Computed properties of Li4H8O4Br3Cl (Pm)

Li4H8O4Br3Cl was modelled from LiH2OCl (Cmcm) by replacing 75% of the Cl by Br in an ordered pattern.

How was it computed?
PBEsol: plane-wave DFT (VASP), gave the structure
HSE06@PBE: hybrid DFT (GPAW), at the PBEsol geometry
SevenNet-0: machine-learned potential, relaxed for itself

Computing times, on virtual CPUs of a shared server
Method | k-points | One run
PBEsol (VASP) | 4×4×3 | not given
HSE06@PBE (GPAW) | 2×2×2 | 2.5 min on 2 CPUs
SevenNet-0 | n/a | under 1 s on 1 CPU
One run is the wall time to compute the 20-atom cell from scratch, at fixed geometry with those k-points, plus any analysis of its bands, orbitals and charges, which differs between methods.

The formation energy's elemental references include the Br2 molecule.

What does the calculation predict?
Band gap (eV): PBEsol gives 4.55, HSE06@PBE gives 5.89
Formation energy (eV/atom): PBEsol gives −1.383, SevenNet-0 gives −1.355
Volume per atom (Å³): PBEsol gives 11.86, SevenNet-0 gives 12.73
Mean static permittivity: PBEsol gives 8.8
Bulk modulus (GPa): PBEsol gives 28, SevenNet-0 gives 24

In PBEsol the gap is direct; the valence edge is mainly Br p.

What is known of its stability?
At 0 K, PBEsol finds no imaginary vibration at the zone centre.

Where are the atoms?
The crystal is monoclinic (Pm). Its primitive cell in extended XYZ format, in Å:
20
Lattice="3.9802 -3.9082 0 3.9446 3.872 0 0 0 7.696" pbc="T T T"
H 3.181 -2.474 0.474
H 3.181 -2.474 3.374
H 3.2 2.445 4.379
H 3.2 2.445 7.165
H 4.728 -2.368 0.541
H 4.754 2.396 4.413
H 4.728 -2.368 3.307
H 4.754 2.396 7.131
Li 3.851 -0.018 7.605
Li 3.851 -0.018 3.939
Li 4.152 -2.5 5.772
Li 3.993 2.308 1.924
O 3.976 2.011 3.926
O 3.952 -2.043 0.007
O 3.952 -2.043 3.841
O 3.976 2.011 7.618
Br 2.029 0.253 1.924
Br 5.888 -0.257 5.772
Br 5.879 0.194 1.924
Cl 2.024 -0.256 5.772